Relaxed structures: Cs6Li9SBr14

A second S atom was put on Br sites at different distances from the first, in S-doped Cs2Li3Br5. All runs used one cell of 30 atoms, in which the atoms and the lattice relaxed.

Cs6Li9SBr14 (Cm), spin-polarized, relaxed in HSE06:
{"group": "Cm", "cell": {"a": 15.608, "b": 13.535, "c": 10.072, "beta": 114.69}, "sites": [["Br", "2a", 0.001, 0.5, 0.5014], ["Br", "2a", 0.124, 0, 0.2772], ["Br", "2a", 0.3805, 0.5, 0.72], ["Br", "2a", 0.4149, 0, 0.0519], ["Br", "4b", 0.1039, 0.1856, 0.9359], ["Br", "4b", 0.1281, 0.3298, 0.3], ["Br", "4b", 0.3636, 0.1682, 0.6892], ["Br", "4b", 0.3944, 0.3423, 0.0643], ["Br", "4b", 0.5, 0.3371, 0.5004], ["Cs", "2a", 0.1863, 0, 0.7322], ["Cs", "2a", 0.3064, 0.5, 0.2763], ["Cs", "4b", 0.187, 0.3335, 0.7166], ["Cs", "4b", 0.3156, 0.1675, 0.2773], ["Li", "2a", 0.0509, 0.5, 0.2926], ["Li", "2a", 0.449, 0, 0.7134], ["Li", "2a", 0.4699, 0.5, 0.0121], ["Li", "4b", 0.028, 0.3378, 0.0015], ["Li", "4b", 0.0448, 0.1635, 0.2884], ["Li", "4b", 0.4543, 0.329, 0.7125], ["S", "2a", 0.0774, 0.5, 0.9506]]}

Cs6Li9SBr14 (Cm), spin-polarized, relaxed in PBEsol:
{"group": "Cm", "cell": {"a": 15.272, "b": 13.176, "c": 9.808, "beta": 114.38}, "sites": [["Br", "2a", 0.0007, 0.5, 0.5002], ["Br", "2a", 0.1336, 0, 0.2942], ["Br", "2a", 0.364, 0.5, 0.7052], ["Br", "2a", 0.4152, 0, 0.0503], ["Br", "4b", 0.1005, 0.166, 0.9393], ["Br", "4b", 0.1361, 0.3286, 0.3074], ["Br", "4b", 0.3626, 0.1696, 0.6931], ["Br", "4b", 0.3994, 0.3356, 0.0586], ["Br", "4b", 0.4979, 0.3373, 0.4993], ["Cs", "2a", 0.1857, 0, 0.7205], ["Cs", "2a", 0.3078, 0.5, 0.2662], ["Cs", "4b", 0.1815, 0.3328, 0.7264], ["Cs", "4b", 0.3175, 0.1672, 0.2768], ["Li", "2a", 0.0587, 0.5, 0.2934], ["Li", "2a", 0.4492, 0, 0.7159], ["Li", "2a", 0.4933, 0.5, 0.0014], ["Li", "4b", 0.0153, 0.3302, 0.9969], ["Li", "4b", 0.049, 0.1643, 0.2903], ["Li", "4b", 0.4475, 0.3349, 0.7095], ["S", "2a", 0.077, 0.5, 0.9574]]}

Cs6Li9SBr14 (Cm), spin-polarized, relaxed in r2SCAN:
{"group": "Cm", "cell": {"a": 15.583, "b": 13.265, "c": 10.016, "beta": 114.69}, "sites": [["Br", "2a", 0.0007, 0.5, 0.5018], ["Br", "2a", 0.1315, 0, 0.2943], ["Br", "2a", 0.368, 0.5, 0.705], ["Br", "2a", 0.4149, 0, 0.0538], ["Br", "4b", 0.0994, 0.1697, 0.9374], ["Br", "4b", 0.1331, 0.3297, 0.3053], ["Br", "4b", 0.3636, 0.1694, 0.6916], ["Br", "4b", 0.3995, 0.3382, 0.0618], ["Br", "4b", 0.499, 0.3362, 0.4998], ["Cs", "2a", 0.1875, 0, 0.7245], ["Cs", "2a", 0.3074, 0.5, 0.2714], ["Cs", "4b", 0.1846, 0.3332, 0.7257], ["Cs", "4b", 0.3155, 0.1668, 0.275], ["Li", "2a", 0.0545, 0.5, 0.2963], ["Li", "2a", 0.4492, 0, 0.7127], ["Li", "2a", 0.4879, 0.5, 0.0036], ["Li", "4b", 0.0176, 0.3322, 0.9972], ["Li", "4b", 0.0476, 0.1643, 0.292], ["Li", "4b", 0.4498, 0.3336, 0.7073], ["S", "2a", 0.0791, 0.5, 0.95]]}

Cs6Li9S2Br13 (Cm), close pair, relaxed in HSE06:
{"group": "Cm", "cell": {"a": 15.485, "b": 13.442, "c": 10.03, "beta": 114.69}, "sites": [["Br", "2a", 0, 0.5, 0.5003], ["Br", "2a", 0.1294, 0, 0.285], ["Br", "2a", 0.3711, 0.5, 0.7146], ["Br", "4b", 0, 0.1575, 0.4999], ["Br", "4b", 0.1011, 0.1691, 0.9382], ["Br", "4b", 0.1343, 0.3278, 0.311], ["Br", "4b", 0.3654, 0.1721, 0.6886], ["Br", "4b", 0.3993, 0.333, 0.0616], ["Cs", "2a", 0.1957, 0, 0.7368], ["Cs", "2a", 0.3039, 0.5, 0.264], ["Cs", "4b", 0.1834, 0.33, 0.718], ["Cs", "4b", 0.317, 0.1701, 0.2811], ["Li", "2a", 0.0529, 0.5, 0.2838], ["Li", "2a", 0.4469, 0, 0.7164], ["Li", "2a", 0.4982, 0.5, 0.0008], ["Li", "4b", 0.0004, 0.3304, 0.0002], ["Li", "4b", 0.0482, 0.1638, 0.2914], ["Li", "4b", 0.4522, 0.3357, 0.7088], ["S", "2a", 0.0569, 0.5, 0.9681], ["S", "2a", 0.4422, 0, 0.0326]]}

Cs6Li9S2Br13 (Cm), close pair, relaxed in PBEsol:
{"group": "Cm", "cell": {"a": 15.114, "b": 13.303, "c": 9.773, "beta": 114.48}, "sites": [["Br", "2a", 0.1377, 0, 0.2948], ["Br", "2a", 0.3623, 0.5, 0.7052], ["Br", "2a", 0.4996, 0, 0.4992], ["Br", "4b", 0.0002, 0.1568, 0.5003], ["Br", "4b", 0.1018, 0.1641, 0.9419], ["Br", "4b", 0.1357, 0.3272, 0.3107], ["Br", "4b", 0.364, 0.1731, 0.6889], ["Br", "4b", 0.3982, 0.3366, 0.0584], ["Cs", "2a", 0.1946, 0, 0.7327], ["Cs", "2a", 0.3056, 0.5, 0.2684], ["Cs", "4b", 0.1794, 0.33, 0.7207], ["Cs", "4b", 0.3202, 0.1707, 0.2798], ["Li", "2a", 0.0546, 0.5, 0.2825], ["Li", "2a", 0.4449, 0, 0.7169], ["Li", "2a", 0.4987, 0.5, 0.0007], ["Li", "4b", 0.0008, 0.3275, 0], ["Li", "4b", 0.0513, 0.1621, 0.2905], ["Li", "4b", 0.4487, 0.3379, 0.7098], ["S", "2a", 0.0617, 0.5, 0.9703], ["S", "2a", 0.44, 0, 0.0276]]}

Cs6Li9S2Br13 (Cm), close pair, relaxed in r2SCAN:
{"group": "Cm", "cell": {"a": 15.427, "b": 13.368, "c": 9.965, "beta": 114.68}, "sites": [["Br", "2a", 0, 0.5, 0.5], ["Br", "2a", 0.134, 0, 0.2932], ["Br", "2a", 0.3662, 0.5, 0.7068], ["Br", "4b", 0, 0.1581, 0.5], ["Br", "4b", 0.1004, 0.1658, 0.9391], ["Br", "4b", 0.1362, 0.3273, 0.3137], ["Br", "4b", 0.3636, 0.1727, 0.6859], ["Br", "4b", 0.3996, 0.3347, 0.061], ["Cs", "2a", 0.1951, 0, 0.733], ["Cs", "2a", 0.3048, 0.5, 0.2673], ["Cs", "4b", 0.1821, 0.3309, 0.7218], ["Cs", "4b", 0.318, 0.1691, 0.2781], ["Li", "2a", 0.0547, 0.5, 0.2855], ["Li", "2a", 0.4452, 0, 0.7144], ["Li", "2a", 0.4996, 0.5, 0], ["Li", "4b", 0.0004, 0.3283, 0.0004], ["Li", "4b", 0.0501, 0.1631, 0.2932], ["Li", "4b", 0.4499, 0.3366, 0.7069], ["S", "2a", 0.0581, 0.5, 0.9678], ["S", "2a", 0.4418, 0, 0.0321]]}

Cs6Li9S2Br13 (P1), middle pair, relaxed in HSE06:
30
Lattice="-4.2884 0.3863 9.0997 7.939 -6.612 -0.2952 7.9361 6.6131 0.2769" pbc="T T T"
S 6.484 0.584 0.033
Br 5.944 -3.738 0.383
Li 7.817 2.656 0.402
Br 6.183 4.673 0.83
Cs 3.701 2.472 2.247
Li 7.346 -4.168 2.348
Cs 11.698 0.238 2.443
Li 7.469 0.323 2.417
Cs 3.68 -1.951 2.545
Br 8.646 -1.961 2.598
Br 0.663 0.163 2.749
Br 8.727 2.441 2.943
Li 7.303 4.585 3.044
Br 5.77 -4.296 4.299
Br 5.73 0.315 4.311
Br 5.52 4.384 4.811
Li 4.148 -4.237 6.218
Br 2.949 -1.971 6.195
Cs 7.901 -2.214 6.319
Br 10.791 0.128 6.361
Cs -0.058 0.059 6.545
Li 4.28 0.24 6.466
Cs 7.836 2.278 6.722
Li 4.053 4.472 6.851
S 2.818 1.991 7.371
Br 5.541 -4.572 8.203
Br 5.812 -0.264 8.375
Br 5.543 4.613 8.799
Li 3.379 -1.312 8.924
Li 3.982 6.685 9.306

Cs6Li9S2Br13 (P1), middle pair, relaxed in PBEsol:
30
Lattice="-4.1572 0.3309 8.882 7.7669 -6.4864 -0.2201 7.7775 6.5007 0.2749" pbc="T T T"
S 6.282 0.577 0.083
Br 5.852 -3.797 0.369
Li 7.712 2.588 0.441
Br 6.048 4.582 0.804
Cs 3.696 2.37 2.219
Li 7.264 -4.141 2.332
Li 7.379 0.285 2.365
Cs 3.682 -1.935 2.469
Cs 11.495 0.199 2.467
Br 8.531 -1.969 2.584
Br 0.734 0.121 2.716
Br 8.631 2.38 2.933
Li 7.195 4.477 2.999
Br 5.669 -4.225 4.246
Br 5.682 0.271 4.254
Br 5.406 4.273 4.726
Br 2.853 -1.923 6.042
Li 4.025 -4.161 6.118
Cs 7.727 -2.169 6.242
Br 10.559 0.117 6.262
Li 4.198 0.233 6.327
Cs -0.091 0.057 6.393
Cs 7.679 2.245 6.578
Li 3.915 4.316 6.753
S 2.723 1.949 7.201
Br 5.422 -4.398 8.103
Br 5.703 -0.199 8.258
Br 5.498 4.53 8.623
Li 3.371 -1.412 8.723
Li 3.892 6.599 9.11

Cs6Li9S2Br13 (P1), middle pair, relaxed in r2SCAN:
30
Lattice="-4.2736 0.3771 9.0516 7.9151 -6.5305 -0.2887 7.9285 6.5507 0.2808" pbc="T T T"
S 6.443 0.587 0.05
Br 5.968 -3.779 0.355
Li 7.824 2.634 0.42
Br 6.168 4.652 0.829
Cs 3.71 2.443 2.248
Li 7.356 -4.138 2.354
Cs 11.672 0.248 2.449
Li 7.476 0.314 2.418
Cs 3.715 -1.907 2.475
Br 8.653 -1.954 2.616
Br 0.706 0.152 2.771
Br 8.743 2.427 2.957
Li 7.303 4.543 3.047
Br 5.754 -4.23 4.274
Br 5.754 0.305 4.312
Br 5.511 4.34 4.795
Br 2.917 -1.928 6.125
Li 4.115 -4.174 6.166
Cs 7.881 -2.177 6.316
Br 10.759 0.146 6.298
Li 4.272 0.25 6.423
Cs -0.087 0.059 6.504
Cs 7.828 2.274 6.683
Li 4.019 4.397 6.824
S 2.79 1.989 7.328
Br 5.501 -4.45 8.174
Br 5.786 -0.224 8.365
Br 5.547 4.576 8.757
Li 3.392 -1.35 8.859
Li 3.946 6.666 9.275

Cs6Li9S2Br13 (P1), far pair, spin-polarized, relaxed in HSE06:
30
Lattice="-4.0832 0.0056 9.099 7.7051 -6.733 0.057 7.6996 6.7266 0.0627" pbc="T T T"
Li 7.49 -2.21 0.113
Li 15.246 -0.023 0.167
S 6.291 0.015 0.522
S 6.291 4.478 0.522
Br 5.94 -4.477 0.632
Cs 3.827 2.242 2.469
Cs 3.741 -2.257 2.561
Cs 11.446 0.015 2.619
Li 7.341 -4.486 2.725
Br 0.864 0.025 2.732
Li 7.358 0.038 2.669
Li 7.353 4.448 2.67
Br 8.57 -2.268 2.78
Br 8.611 2.244 3.058
Br 5.706 -4.485 4.617
Br 5.658 -0.026 4.59
Br 5.652 4.509 4.588
Br 2.776 2.246 6.314
Li 4.105 -4.494 6.539
Br 2.824 -2.289 6.467
Li 3.984 -0.019 6.469
Br 10.512 0.039 6.516
Li 3.979 4.512 6.468
Cs -0.077 -0.028 6.642
Cs 7.613 -2.224 6.721
Cs 7.558 2.242 6.663
Br 5.481 -4.527 8.599
Br 5.142 0.028 8.676
Br 5.144 4.463 8.673
Li 3.139 2.252 9.009

Cs6Li9S2Br13 (P1), far pair, spin-polarized, relaxed in PBEsol:
30
Lattice="-3.9658 0.0009 8.8367 7.514 -6.6688 0.0725 7.513 6.6675 0.0733" pbc="T T T"
Li 7.32 -2.251 0.117
Li 14.842 0.031 0.186
S 6.138 -0.021 0.475
S 6.138 4.472 0.475
Br 5.753 -4.447 0.603
Cs 3.844 2.222 2.386
Cs 3.708 -2.22 2.506
Li 7.238 -4.448 2.645
Li 7.22 0.007 2.594
Cs 11.219 -0.003 2.579
Li 7.219 4.44 2.594
Br 0.921 0.027 2.697
Br 8.431 -2.251 2.759
Br 8.426 2.223 2.935
Br 5.599 -4.446 4.504
Br 5.55 -0.034 4.502
Br 5.548 4.478 4.501
Br 2.68 2.224 6.093
Br 2.707 -2.279 6.222
Li 3.961 -4.449 6.348
Li 3.813 -0.02 6.3
Br 10.212 0.054 6.288
Li 3.812 4.468 6.3
Cs -0.087 -0.014 6.493
Cs 7.353 2.224 6.481
Cs 7.421 -2.212 6.573
Br 5.3 -4.458 8.423
Br 5.008 0.029 8.486
Br 5.009 4.421 8.485
Li 3.111 2.226 8.836

Cs6Li9S2Br13 (P1), far pair, spin-polarized, relaxed in r2SCAN:
30
Lattice="-4.0919 0.0017 9.0392 7.6872 -6.6849 0.0441 7.6863 6.6837 0.0461" pbc="T T T"
Li 7.506 -2.244 0.086
Li 15.205 0.019 0.126
S 6.244 -0.011 0.514
S 6.245 4.474 0.515
Br 5.916 -4.459 0.611
Cs 3.845 2.228 2.43
Cs 3.743 -2.229 2.516
Li 7.349 0.015 2.649
Cs 11.428 0.001 2.562
Li 7.339 -4.458 2.712
Li 7.349 4.444 2.651
Br 8.577 -2.259 2.803
Br 0.894 0.03 2.767
Br 8.593 2.229 2.983
Br 5.684 -4.456 4.572
Br 5.651 -0.025 4.552
Br 5.65 4.481 4.552
Br 2.75 2.23 6.242
Li 4.056 -4.459 6.449
Br 2.775 -2.272 6.354
Li 3.947 -0.019 6.392
Br 10.455 0.043 6.39
Li 3.945 4.479 6.391
Cs -0.094 -0.021 6.612
Cs 7.521 2.229 6.613
Cs 7.587 -2.209 6.665
Br 5.399 -4.469 8.545
Br 5.121 0.013 8.605
Br 5.122 4.447 8.603
Li 3.154 2.232 9.004

Cs2Li3Br5 (Cm), relaxed in HSE06:
{"group": "Cm", "cell": {"a": 15.776, "b": 13.184, "c": 10.158, "beta": 114.88}, "sites": [["Br", "2a", 0.098, 0.5, 0.9366], ["Br", "2a", 0.129, 0, 0.2931], ["Br", "2a", 0.3713, 0.5, 0.7069], ["Br", "2a", 0.4019, 0, 0.0633], ["Br", "2a", 0.4999, 0, 0.5], ["Br", "4b", 0, 0.1666, 0.5], ["Br", "4b", 0.0979, 0.1671, 0.9367], ["Br", "4b", 0.1286, 0.3333, 0.2928], ["Br", "4b", 0.3712, 0.1667, 0.7071], ["Br", "4b", 0.4021, 0.334, 0.0634], ["Cs", "2a", 0.1879, 0, 0.7279], ["Cs", "2a", 0.3121, 0.5, 0.2727], ["Cs", "4b", 0.1878, 0.3334, 0.7276], ["Cs", "4b", 0.3122, 0.1667, 0.2721], ["Li", "2a", 0.0464, 0.5, 0.2914], ["Li", "2a", 0.4534, 0, 0.7084], ["Li", "2a", 0.4989, 0.5, 0.0005], ["Li", "4b", 0.0006, 0.3329, 0.9998], ["Li", "4b", 0.0467, 0.1665, 0.2918], ["Li", "4b", 0.4534, 0.3333, 0.7083]]}

Cs2Li3Br5 (Cm), relaxed in PBEsol:
{"group": "Cm", "cell": {"a": 15.484, "b": 12.976, "c": 9.927, "beta": 114.9}, "sites": [["Br", "2a", 0.0989, 0.5, 0.9396], ["Br", "2a", 0.1333, 0, 0.2974], ["Br", "2a", 0.3668, 0.5, 0.7026], ["Br", "2a", 0.401, 0, 0.0604], ["Br", "2a", 0.5, 0, 0.5], ["Br", "4b", 0, 0.1667, 0.5], ["Br", "4b", 0.0989, 0.1666, 0.9396], ["Br", "4b", 0.1332, 0.3333, 0.2973], ["Br", "4b", 0.3668, 0.1667, 0.7027], ["Br", "4b", 0.4011, 0.3334, 0.0604], ["Cs", "2a", 0.186, 0, 0.7267], ["Cs", "2a", 0.314, 0.5, 0.2734], ["Cs", "4b", 0.186, 0.3333, 0.7267], ["Cs", "4b", 0.314, 0.1667, 0.2732], ["Li", "2a", 0.049, 0.5, 0.2913], ["Li", "2a", 0.4509, 0, 0.7087], ["Li", "2a", 0.5, 0.5, 0], ["Li", "4b", 0.0491, 0.1666, 0.2913], ["Li", "4b", 0.4509, 0.3333, 0.7087], ["Li", "4b", 0.5, 0.1667, 0.9999]]}

Cs2Li3Br5 (Cm), relaxed in r2SCAN:
{"group": "Cm", "cell": {"a": 15.778, "b": 13.071, "c": 10.107, "beta": 115.11}, "sites": [["Br", "2a", 0.0981, 0.5, 0.9378], ["Br", "2a", 0.1314, 0, 0.2986], ["Br", "2a", 0.3686, 0.5, 0.7015], ["Br", "2a", 0.4019, 0, 0.0621], ["Br", "2a", 0.5, 0, 0.5], ["Br", "4b", 0, 0.1667, 0.5], ["Br", "4b", 0.0981, 0.1668, 0.9378], ["Br", "4b", 0.1313, 0.3333, 0.2984], ["Br", "4b", 0.3687, 0.1667, 0.7015], ["Br", "4b", 0.4019, 0.3335, 0.0622], ["Cs", "2a", 0.1879, 0, 0.7266], ["Cs", "2a", 0.3121, 0.5, 0.2736], ["Cs", "4b", 0.1879, 0.3333, 0.7265], ["Cs", "4b", 0.3121, 0.1667, 0.2734], ["Li", "2a", 0.0475, 0.5, 0.2931], ["Li", "2a", 0.4525, 0, 0.7068], ["Li", "2a", 0.4997, 0.5, 0.0001], ["Li", "4b", 0.0001, 0.3333, 0.9999], ["Li", "4b", 0.0475, 0.1666, 0.2932], ["Li", "4b", 0.4525, 0.3333, 0.7069]]}
